Computed properties of Mo4Rh2CoNi (Pmm2)

This crystal was built from Mo2RhNi (Pmmn) by making a 1 + 1 superlattice of Ni and Co (100) planes (on the ordered crystal's own axes).

How was it computed?
We optimised the atoms and lattice with plane-wave r2SCAN in VASP, keeping the symmetry. For comparison we relaxed it with PBEsol (VASP) and the machine-learned potential SevenNet-0.

Computing times, on virtual CPUs of a shared Intel Xeon server
Method | k-points | One run
r2SCAN (VASP) | 9×8×7 | 3.9 min on 6 CPUs
PBEsol (VASP) | 9×8×7 | 2.3 min on 2 CPUs
OFR2 (VASP) | 9×8×7 | 2.4 min on 6 CPUs
rSCAN (VASP) | 9×8×7 | 5.3 min on 4 CPUs
SevenNet-0 | n/a | under 1 s on 1 CPU
One run is the wall time to compute the 8-atom cell from scratch, at fixed geometry with those k-points, plus any analysis of its bands, orbitals and charges, which differs between methods.

The properties listed below are for a state with no moment on Co or Ni. Optical values are for the mean permittivity over polarisations, from direct transitions, broadened by 0.1 eV or more, and lack excitons, local fields and phonons. They have a k-mesh of their own (14×12×10), which can leave them a few per cent off. Free electrons have Gaussian fillings of 0.2 eV here, and an assumed damping of 0.1 eV. In tests on known metals, the reflectance of orange or red light was typically 5 points off, but up to 30 in coloured ones such as copper and gold. In tests on known crystals, the index and extinction at 193 nm were typically 0.1 off, and at times 0.6. The density of states is a broadened average over interpolated bands, and can be 20% or more from the value at the Fermi level itself. A review of the runs doubts the density of states, as the average over energy may be far from the value at the Fermi level itself, and can even change the other way.

Where are the atoms?
data_Mo4Rh2CoNi
_symmetry_space_group_name_H-M 'Pmm2'
_symmetry_Int_Tables_number 25
_cell_length_a 4.337
_cell_length_b 5.329
_cell_length_c 4.741
_cell_angle_alpha 90
_cell_angle_beta 90
_cell_angle_gamma 90
loop_
_atom_site_label
_atom_site_fract_x
_atom_site_fract_y
_atom_site_fract_z
Co1 0.5 0.5 0.6764
Ni1 0 0 0.3297
Mo1 0.5 0.2548 0.1728
Mo2 0 0.2522 0.8271
Rh1 0.5 0 0.6578
Rh2 0 0.5 0.3364

What does the calculation predict?
Formation energy (eV/atom): r2SCAN gives −0.044, PBEsol gives −0.117, SevenNet-0 gives −0.156
Volume per atom (Å³): r2SCAN gives 13.70, PBEsol gives 13.46, SevenNet-0 gives 14.00
Reflectance at 589 nm (%): r2SCAN gives 62.2, PBEsol gives 63.9
Refractive index at 589 nm: r2SCAN gives 4.65, PBEsol gives 4.68
Extinction coefficient at 193 nm: r2SCAN gives 2.74, PBEsol gives 2.78
Density of states within 0.4 eV of E_F (states/eV per atom): r2SCAN gives 0.76, PBEsol gives 0.78

It has no band gap in r2SCAN.

What is known of its stability?
At 0 K, SevenNet-0 finds it unstable against strain.